Relaxed structures: ScNi5Ga7

The amount of Si in ScNi5Ga7 was varied, by putting it in place of one Ga atom (next to 7 Ga, 6 Ni and 1 Sc) in cells of 26 and 13 atoms. In each cell the atoms and the lattice relaxed.

ScNi5Ga7 (Imm2), relaxed in PBEsol:
{"group": "Imm2", "cell": {"a": 4.969, "b": 8.467, "c": 8.231}, "sites": [["Ga", "2a", 0, 0, 0.3331], ["Ga", "2a", 0, 0, 0.649], ["Ga", "2b", 0, 0.5, 0.2688], ["Ga", "4d", 0, 0.3061, 0.5123], ["Ga", "4d", 0, 0.3378, 0.9858], ["Ni", "2b", 0, 0.5, 0.7352], ["Ni", "8e", 0.2475, 0.2602, 0.251], ["Sc", "2a", 0, 0, 0.0007]]}

ScNi5Ga7 (Imm2), relaxed in r2SCAN+rVV10:
{"group": "Imm2", "cell": {"a": 4.968, "b": 8.457, "c": 8.228}, "sites": [["Ga", "2a", 0, 0, 0.3505], ["Ga", "2a", 0, 0, 0.6654], ["Ga", "2b", 0, 0.5, 0.7313], ["Ga", "4d", 0, 0.3042, 0.4882], ["Ga", "4d", 0, 0.3388, 0.0144], ["Ni", "2b", 0, 0.5, 0.2659], ["Ni", "8e", 0.2475, 0.2599, 0.749], ["Sc", "2a", 0, 0, 0.9985]]}

Si substituting for Ga (next to 7 Ga, 6 Ni and 1 Sc) in ScNi5Ga7 (Imm2), 7.14% Si, relaxed in r2SCAN:
26
Lattice="-2.4954 4.2337 4.1116 2.4954 -4.2337 4.1116 7.4809 4.2307 -4.1116" pbc="T T T"
Ni 6.21 6.264 -2.063
Ni 6.228 2.181 -2.042
Ga 2.481 1.649 -0.1
Ga 7.495 1.605 -0.104
Ga 4.977 2.848 0.104
Ga 4.977 5.605 0.118
Ga 2.493 4.232 1.353
Ga 2.487 0.012 1.925
Ga 7.489 -0.015 1.925
Ni 6.242 -2.053 2.043
Ni 1.271 -2.033 2.048
Ni 3.713 -2.041 2.023
Ni 3.735 2.05 2.043
Ni 6.264 2.038 2.023
Ni 1.253 2.05 2.069
Ni 5.106 4.225 2.142
Ga 4.988 -0.002 2.88
Ga 0 0 2.963
Ga -0.014 2.625 4.007
Ga 5 2.582 4.012
Sc 2.493 4.232 4.102
Ga 2.504 -1.375 4.229
Ga 2.504 1.382 4.216
Si 0 0 5.494
Ni 2.375 0.006 6.254
Sc 0 0 8.22

Si substituting for Ga (next to 7 Ga, 6 Ni and 1 Sc) in ScNi5Ga7 (Imm2), 7.14% Si, relaxed in PBEsol:
26
Lattice="-2.4858 4.2227 4.1017 2.4858 -4.2227 4.1017 7.4525 4.2198 -4.1017" pbc="T T T"
Ni 6.187 6.25 -2.059
Ni 6.204 2.177 -2.04
Ga 2.474 1.63 -0.101
Ga 7.465 1.593 -0.105
Ga 4.959 2.838 0.1
Ga 4.96 5.596 0.113
Ga 2.483 4.221 1.364
Ga 2.478 0.01 1.914
Ga 7.46 -0.013 1.914
Ni 1.265 -2.03 2.043
Ni 3.699 -2.039 2.02
Ni 6.218 -2.047 2.038
Ni 3.721 2.044 2.038
Ni 6.239 2.036 2.02
Ni 1.248 2.043 2.062
Ni 5.078 4.215 2.136
Ga 4.969 -0.001 2.877
Ga 0 0 2.955
Ga -0.012 2.626 3.997
Ga 4.979 2.589 4
Sc 2.483 4.221 4.1
Ga 2.492 -1.376 4.214
Ga 2.493 1.382 4.202
Si 0 0 5.491
Ni 2.374 0.005 6.237
Sc 0 0 8.203

Si substituting for Ga (next to 7 Ga, 6 Ni and 1 Sc) in ScNi5Ga7 (Imm2), 7.14% Si, relaxed in r2SCAN+rVV10:
26
Lattice="-2.4852 4.2188 4.1005 2.4852 -4.2188 4.1005 7.4505 4.2157 -4.1005" pbc="T T T"
Ni 6.185 6.246 -2.058
Ni 6.203 2.174 -2.038
Ga 2.472 1.643 -0.097
Ga 7.463 1.602 -0.102
Sc 0 0 0
Ga 4.956 2.841 0.101
Ga 4.956 5.584 0.114
Ga 2.483 4.217 1.351
Ga 2.477 0.01 1.916
Ga 7.458 -0.013 1.916
Ni 1.265 -2.03 2.043
Ni 3.698 -2.038 2.018
Ni 6.216 -2.046 2.038
Ni 3.72 2.043 2.038
Ni 6.237 2.035 2.018
Ni 1.247 2.042 2.063
Ni 5.075 4.211 2.14
Ga 4.968 -0.002 2.872
Ga 0 0 2.954
Ga -0.013 2.613 3.999
Ga 4.978 2.573 4.003
Sc 2.483 4.217 4.091
Ga 2.495 -1.368 4.214
Ga 2.495 1.374 4.201
Si 0 0 5.48
Ni 2.376 0.005 6.24

Si substituting for Ga (next to 7 Ga, 6 Ni and 1 Sc) in ScNi5Ga7 (Imm2), 14.3% Si, relaxed in r2SCAN:
13
Lattice="4.988 0 0 2.494 4.2149 -4.1004 -2.494 4.2149 4.1004" pbc="T T T"
Ga 4.988 4.215 -2.164
Ni 3.763 2.155 -2.062
Ni 6.213 2.155 -2.062
Ni 3.763 6.275 -2.062
Ni 6.213 6.275 -2.062
Ga 2.494 4.215 -1.161
Ga 2.494 1.599 -0.101
Ga 2.494 6.831 -0.101
Ga 0 2.834 0.098
Ga 0 5.595 0.098
Si 2.494 4.215 1.377
Ni 0 4.215 2.111
Sc 2.494 4.215 4.096

Si substituting for Ga (next to 7 Ga, 6 Ni and 1 Sc) in ScNi5Ga7 (Imm2), 14.3% Si, relaxed in PBEsol:
13
Lattice="4.9678 0 0 2.4839 4.2039 -4.0917 -2.4839 4.2039 4.0917" pbc="T T T"
Ga 4.968 4.204 -2.165
Ni 3.747 2.15 -2.058
Ni 6.188 2.15 -2.058
Ni 3.747 6.258 -2.058
Ni 6.188 6.258 -2.058
Ga 2.484 4.204 -1.159
Ga 2.484 1.587 -0.101
Ga 2.484 6.821 -0.101
Ga 0 2.824 0.095
Ga 0 5.584 0.095
Si 2.484 4.204 1.385
Ni 0 4.204 2.107
Sc 2.484 4.204 4.09

Si substituting for Ga (next to 7 Ga, 6 Ni and 1 Sc) in ScNi5Ga7 (Imm2), 14.3% Si, relaxed in r2SCAN+rVV10:
13
Lattice="4.9681 0 0 2.484 4.2011 -4.0897 -2.484 4.2011 4.0897" pbc="T T T"
Ga 4.968 4.201 -2.162
Ni 3.747 2.147 -2.057
Ni 6.189 2.147 -2.057
Ni 3.747 6.255 -2.057
Ni 6.189 6.255 -2.057
Ga 2.484 4.201 -1.158
Ga 2.484 1.595 -0.099
Ga 2.484 6.807 -0.099
Ga 0 2.827 0.095
Ga 0 5.575 0.095
Si 2.484 4.201 1.374
Ni 0 4.201 2.108
Sc 2.484 4.201 4.088
